Crystal record: ZrSiC2 (P63mc)

ZrSiC2 was modelled from HfSiC2 (P63mc; itself made from SiC by substitution) by replacing Hf by Zr.

Method
Structure relaxed by PBEsol in a DFT program. Also run on that structure: the hybrid HSEsol. Relaxed separately: the machine-learned potential PET-OMAD-S and r2SCAN.

Computing times, on virtual CPUs of a shared Intel Xeon (Granite Rapids) server
Method | k-points | One run
PBEsol | 13×13×4 | 58 s on 1 CPU
r2SCAN | 13×13×4 | 32 s on 1 CPU
HSEsol | 7×7×2 | 3.2 min on 1 CPU
PET-OMAD-S | n/a | 1.7 s on 1 CPU
One run is the wall time to compute the 8-atom cell from scratch, at fixed geometry with those k-points, plus any analysis of its bands, orbitals and charges, which differs between methods.

The formation energy's elemental references include diamond-cubic C.

Properties
Property | Method and value
Band gap (eV) | PBEsol gives 0.64, HSEsol gives 1.22, r2SCAN gives 1.00
Formation energy (eV/atom) | PBEsol gives −0.002, PET-OMAD-S gives 0.011, r2SCAN gives −0.136
Volume per atom (Å³) | PBEsol gives 13.18, PET-OMAD-S gives 13.24, r2SCAN gives 13.38
Bulk modulus (GPa) | PBEsol gives 166, PET-OMAD-S gives 158
Harmonic-mean electron mass (m_e) | r2SCAN gives 0.250
Harmonic-mean hole mass (m_e) | r2SCAN gives 0.29
Shear modulus (GPa) | PBEsol gives 44, PET-OMAD-S gives 53

In PBEsol the gap is direct; the valence edge is mainly C p and Zr d; the conduction edge is mainly Zr d.

Stability
At 0 K, PBEsol finds no imaginary vibration at the zone centre.

Structure
data_ZrSiC2
_symmetry_space_group_name_H-M 'P63mc'
_symmetry_Int_Tables_number 186
_cell_length_a 3.354
_cell_length_b 3.354
_cell_length_c 10.82
_cell_angle_alpha 90
_cell_angle_beta 90
_cell_angle_gamma 120
loop_
_atom_site_label
_atom_site_fract_x
_atom_site_fract_y
_atom_site_fract_z
C1 0.3333 0.6667 0.2647
C2 0 0 0.4828
Si1 0.3333 0.6667 0.4362
Zr1 0 0 0.1923

Zr has 4 C at 2.09 to 2.27 Å; Si has 4 C at 1.85 to 2.00 Å.